Hexagonal Li2MnMo3O8 from first principles

Li2MnMo3O8 was built from Li2MnV3O8 (P31c) by replacing V by Mo.

The geometry is from PBE (VASP, 520 eV cutoff) under symmetry constraints. Single-point runs followed with r2SCAN (VASP). Values from the machine-learned potential MACE-MPA-0 follow a separate relaxation.

Computing times, on virtual CPUs of a shared server
Method | k-points | Work | Runs | Total CPU time
r2SCAN (VASP) | 6×6×3 | 4 cells of 28 atoms, fixed geometry | 19 | 6.4 h
MACE-MPA-0 | n/a | 4 cells of 28 atoms, relaxed, some with phonons and elastic constants | 66 | 0.7 min
This crystal was computed as one of a series. A total includes any relaxation, mostly from another method's geometry, and further runs for band edges, spin states, other properties or references, whose cells and meshes can differ.

The formation energy's elemental references include antiferromagnetic fcc Mn. Bulk Li2MnMo3O8 was computed with parallel spins. At its relaxed geometry under PBE, one antiparallel start ends about 2335 meV per magnetic atom higher, and no other order was tried.

data_Li2MnMo3O8
_symmetry_space_group_name_H-M 'P63mc'
_symmetry_Int_Tables_number 186
_cell_length_a 5.811
_cell_length_b 5.811
_cell_length_c 10.409
_cell_angle_alpha 90
_cell_angle_beta 90
_cell_angle_gamma 120
loop_
_atom_site_label
_atom_site_fract_x
_atom_site_fract_y
_atom_site_fract_z
Li1 0.6667 0.3333 0.3965
Li2 0 0 0.4917
O1 0.3185 0.1592 0.1085
O2 0.0217 0.5108 0.3365
O3 0.3333 0.6667 0.0762
O4 0 0 0.3115
Mo1 0.1859 0.3718 0.2134
Mn1 0.6667 0.3333 0.003

At 0 K, MACE-MPA-0 finds no imaginary vibration at the zone centre.

Property | Method and value
Band gap (eV) | PBE gives 0.44, r2SCAN gives 0.77
Formation energy (eV/atom) | PBE gives −1.985
Spin moment per atom (μB) | PBE gives 0.36, r2SCAN gives 0.36
Volume per atom (Å³) | PBE gives 10.87, MACE-MPA-0 gives 12.50

In PBE the valence edge is mainly Mn d and O p; the conduction edge is mainly Mo d and O p.